Relaxed structures: In5PAs4

Biaxial strain was applied to In5PAs4 in the (001) plane. Positive strain is tensile. Indices refer to the conventional cell of the ordered crystal (Cm). On the cubic axes of the simpler crystal in which P and As aren't told apart, (001) is of the type {311}. The atoms and the rest of the lattice relaxed, so that the only stress is the imposed one.

In5PAs4 (Cm), relaxed in AM05 (SIESTA):
{"group": "Cm", "cell": {"a": 14.286, "b": 4.311, "c": 10.549, "beta": 119.56}, "sites": [["As", "2a", 0.1011, 0.5, 0.4038], ["As", "2a", 0.2984, 0.5, 0.196], ["As", "2a", 0.4013, 0, 0.6014], ["As", "2a", 0.4985, 0.5, 0.9981], ["In", "2a", 0.0051, 0, 0.7508], ["In", "2a", 0.0989, 0.5, 0.1508], ["In", "2a", 0.2012, 0, 0.557], ["In", "2a", 0.2959, 0.5, 0.9426], ["In", "2a", 0.399, 0, 0.3486], ["P", "2a", 0.2007, 0, 0.8008]]}

In5PAs4 (Cm), -1.5% biaxial strain in the (001) plane, relaxed in r2SCAN (VASP):
{"group": "Cm", "cell": {"a": 14.016, "b": 4.229, "c": 10.533, "beta": 118.4}, "sites": [["As", "2a", 0.1015, 0.5, 0.4034], ["As", "2a", 0.2989, 0.5, 0.1954], ["As", "2a", 0.4016, 0, 0.6008], ["As", "2a", 0.4989, 0.5, 0.9979], ["In", "2a", 0.0046, 0, 0.7513], ["In", "2a", 0.0986, 0.5, 0.1516], ["In", "2a", 0.2009, 0, 0.5574], ["In", "2a", 0.2956, 0.5, 0.9429], ["In", "2a", 0.3985, 0, 0.3489], ["P", "2a", 0.201, 0, 0.8003]]}

In5PAs4 (Cm), -1.5% biaxial strain in the (001) plane, relaxed in PBEsol (VASP):
{"group": "Cm", "cell": {"a": 13.971, "b": 4.217, "c": 10.502, "beta": 118.4}, "sites": [["As", "2a", 0.0011, 0, 0.0022], ["As", "2a", 0.0984, 0.5, 0.3992], ["As", "2a", 0.2012, 0, 0.8048], ["As", "2a", 0.3985, 0, 0.5964], ["In", "2a", 0.1016, 0.5, 0.6512], ["In", "2a", 0.2046, 0, 0.0574], ["In", "2a", 0.2991, 0.5, 0.4423], ["In", "2a", 0.4015, 0, 0.8483], ["In", "2a", 0.4952, 0.5, 0.2487], ["P", "2a", 0.2989, 0.5, 0.1995]]}

In5PAs4 (Cm), -1.5% biaxial strain in the (001) plane, relaxed in AM05 (SIESTA):
{"group": "Cm", "cell": {"a": 14.072, "b": 4.247, "c": 10.576, "beta": 118.42}, "sites": [["As", "2a", 0.1015, 0.5, 0.4034], ["As", "2a", 0.2989, 0.5, 0.1955], ["As", "2a", 0.4015, 0, 0.6008], ["As", "2a", 0.4989, 0.5, 0.9978], ["In", "2a", 0.0046, 0, 0.7512], ["In", "2a", 0.0986, 0.5, 0.1515], ["In", "2a", 0.2008, 0, 0.5575], ["In", "2a", 0.2956, 0.5, 0.9429], ["In", "2a", 0.3986, 0, 0.349], ["P", "2a", 0.201, 0, 0.8004]]}

In5PAs4 (Cm), -3% biaxial strain in the (001) plane, relaxed in r2SCAN (VASP):
{"group": "Cm", "cell": {"a": 13.803, "b": 4.165, "c": 10.567, "beta": 117.27}, "sites": [["As", "2a", 0.1019, 0.5, 0.403], ["As", "2a", 0.2994, 0.5, 0.1949], ["As", "2a", 0.4019, 0, 0.6002], ["As", "2a", 0.4994, 0.5, 0.9977], ["In", "2a", 0.004, 0, 0.7517], ["In", "2a", 0.0983, 0.5, 0.1522], ["In", "2a", 0.2004, 0, 0.5579], ["In", "2a", 0.2952, 0.5, 0.9433], ["In", "2a", 0.3981, 0, 0.3493], ["P", "2a", 0.2013, 0, 0.7999]]}

In5PAs4 (Cm), -3% biaxial strain in the (001) plane, relaxed in PBEsol (VASP):
{"group": "Cm", "cell": {"a": 13.759, "b": 4.152, "c": 10.54, "beta": 117.28}, "sites": [["As", "2a", 0.102, 0.5, 0.4031], ["As", "2a", 0.2994, 0.5, 0.1946], ["As", "2a", 0.4019, 0, 0.6001], ["As", "2a", 0.4994, 0.5, 0.9976], ["In", "2a", 0.0042, 0, 0.7518], ["In", "2a", 0.0982, 0.5, 0.1523], ["In", "2a", 0.2004, 0, 0.5583], ["In", "2a", 0.295, 0.5, 0.943], ["In", "2a", 0.398, 0, 0.3493], ["P", "2a", 0.2014, 0, 0.8]]}

In5PAs4 (Cm), -3% biaxial strain in the (001) plane, relaxed in AM05 (SIESTA):
{"group": "Cm", "cell": {"a": 13.858, "b": 4.182, "c": 10.61, "beta": 117.31}, "sites": [["As", "2a", 0.1019, 0.5, 0.403], ["As", "2a", 0.2995, 0.5, 0.1949], ["As", "2a", 0.4018, 0, 0.6002], ["As", "2a", 0.4994, 0.5, 0.9976], ["In", "2a", 0.0041, 0, 0.7517], ["In", "2a", 0.0983, 0.5, 0.1521], ["In", "2a", 0.2003, 0, 0.558], ["In", "2a", 0.2952, 0.5, 0.9433], ["In", "2a", 0.3982, 0, 0.3494], ["P", "2a", 0.2013, 0, 0.8]]}

In5PAs4 (Cm), -4.5% biaxial strain in the (001) plane, relaxed in r2SCAN (VASP):
{"group": "Cm", "cell": {"a": 13.589, "b": 4.1, "c": 10.61, "beta": 116.17}, "sites": [["As", "2a", 0.0001, 0, 0.0027], ["As", "2a", 0.0977, 0.5, 0.4005], ["As", "2a", 0.1999, 0, 0.8058], ["As", "2a", 0.3976, 0, 0.5975], ["In", "2a", 0.1023, 0.5, 0.6502], ["In", "2a", 0.2052, 0, 0.0563], ["In", "2a", 0.3002, 0.5, 0.4415], ["In", "2a", 0.402, 0, 0.8471], ["In", "2a", 0.4966, 0.5, 0.2477], ["P", "2a", 0.2984, 0.5, 0.2006]]}

In5PAs4 (Cm), -4.5% biaxial strain in the (001) plane, relaxed in PBEsol (VASP):
{"group": "Cm", "cell": {"a": 13.546, "b": 4.088, "c": 10.585, "beta": 116.14}, "sites": [["As", "2a", 0.1026, 0.5, 0.4027], ["As", "2a", 0.3001, 0.5, 0.1939], ["As", "2a", 0.4023, 0, 0.5994], ["As", "2a", 0.4999, 0.5, 0.9973], ["In", "2a", 0.0035, 0, 0.7523], ["In", "2a", 0.0979, 0.5, 0.1531], ["In", "2a", 0.1998, 0, 0.5589], ["In", "2a", 0.2946, 0.5, 0.9433], ["In", "2a", 0.3975, 0, 0.3497], ["P", "2a", 0.2017, 0, 0.7994]]}

In5PAs4 (Cm), -4.5% biaxial strain in the (001) plane, relaxed in AM05 (SIESTA):
{"group": "Cm", "cell": {"a": 13.643, "b": 4.117, "c": 10.653, "beta": 116.23}, "sites": [["As", "2a", 0.0001, 0, 0.0028], ["As", "2a", 0.0978, 0.5, 0.4005], ["As", "2a", 0.1999, 0, 0.8057], ["As", "2a", 0.3975, 0, 0.5975], ["In", "2a", 0.1023, 0.5, 0.6501], ["In", "2a", 0.2052, 0, 0.0564], ["In", "2a", 0.3003, 0.5, 0.4414], ["In", "2a", 0.4021, 0, 0.8472], ["In", "2a", 0.4965, 0.5, 0.2479], ["P", "2a", 0.2984, 0.5, 0.2005]]}

In5PAs4 (Cm), -4.5% biaxial strain in the (001) plane, other dimensions held, relaxed in r2SCAN (VASP):
{"group": "Cm", "cell": {"a": 13.589, "b": 4.1, "c": 10.395, "beta": 118.43}, "sites": [["As", "2a", 0.0006, 0, 0.0029], ["As", "2a", 0.0983, 0.5, 0.4005], ["As", "2a", 0.2008, 0, 0.8061], ["As", "2a", 0.3981, 0, 0.5973], ["In", "2a", 0.1021, 0.5, 0.6505], ["In", "2a", 0.2047, 0, 0.0564], ["In", "2a", 0.2995, 0.5, 0.4413], ["In", "2a", 0.4017, 0, 0.847], ["In", "2a", 0.4958, 0.5, 0.2478], ["P", "2a", 0.2985, 0.5, 0.2003]]}

In5PAs4 (Cm), -4.5% biaxial strain in the (001) plane, other dimensions held, relaxed in PBEsol (VASP):
{"group": "Cm", "cell": {"a": 13.545, "b": 4.088, "c": 10.36, "beta": 118.45}, "sites": [["As", "2a", 0.102, 0.5, 0.403], ["As", "2a", 0.2991, 0.5, 0.1936], ["As", "2a", 0.4017, 0, 0.5994], ["As", "2a", 0.4994, 0.5, 0.997], ["In", "2a", 0.0044, 0, 0.7522], ["In", "2a", 0.0982, 0.5, 0.1532], ["In", "2a", 0.2006, 0, 0.5591], ["In", "2a", 0.2951, 0.5, 0.9432], ["In", "2a", 0.3978, 0, 0.3493], ["P", "2a", 0.2016, 0, 0.7999]]}

In5PAs4 (Cm), -4.5% biaxial strain in the (001) plane, other dimensions held, relaxed in AM05 (SIESTA):
{"group": "Cm", "cell": {"a": 13.643, "b": 4.117, "c": 10.436, "beta": 118.44}, "sites": [["As", "2a", 0.0007, 0, 0.0031], ["As", "2a", 0.0983, 0.5, 0.4004], ["As", "2a", 0.2008, 0, 0.806], ["As", "2a", 0.398, 0, 0.5972], ["In", "2a", 0.102, 0.5, 0.6504], ["In", "2a", 0.2048, 0, 0.0565], ["In", "2a", 0.2995, 0.5, 0.4411], ["In", "2a", 0.4017, 0, 0.8472], ["In", "2a", 0.4957, 0.5, 0.2478], ["P", "2a", 0.2985, 0.5, 0.2001]]}
